Relaxed structures: Ga4CO4

In Ga4CO4, every C atom was replaced by Si or Ge. Each began in the structure of Ga4CO4, and the atoms and the lattice relaxed within its symmetry.

Ga4CO4 (I-4), relaxed in SCAN+rVV10 (VASP):
{"group": "I-4", "cell": {"a": 7.071, "c": 4.627}, "sites": [["C", "2a", 0, 0, 0], ["Ga", "8g", 0.1058, 0.1907, 0.7519], ["O", "8g", 0.1113, 0.7219, 0.5432]]}

Ga4SiO4 (I-4), relaxed in PBEsol (our DFT code):
{"group": "I-4", "cell": {"a": 7.44, "c": 5.057}, "sites": [["Ga", "8g", 0.1263, 0.2032, 0.7099], ["O", "8g", 0.1118, 0.7269, 0.5727], ["Si", "2a", 0, 0, 0]]}

Ga4SiO4 (I-4), relaxed in SCAN+rVV10 (VASP):
{"group": "I-4", "cell": {"a": 7.409, "c": 5.049}, "sites": [["Ga", "8g", 0.1262, 0.2027, 0.7122], ["O", "8g", 0.1109, 0.7269, 0.5717], ["Si", "2a", 0, 0, 0]]}

Ga4GeO4 (I-4), relaxed in PBEsol (our DFT code):
{"group": "I-4", "cell": {"a": 7.448, "c": 5.089}, "sites": [["Ga", "8g", 0.1269, 0.2053, 0.7066], ["Ge", "2a", 0, 0, 0], ["O", "8g", 0.1112, 0.7256, 0.5719]]}

Ga4GeO4 (I-4), relaxed in SCAN+rVV10 (VASP):
{"group": "I-4", "cell": {"a": 7.402, "c": 5.092}, "sites": [["Ga", "8g", 0.1268, 0.205, 0.7092], ["Ge", "2a", 0, 0, 0], ["O", "8g", 0.1101, 0.7255, 0.5703]]}
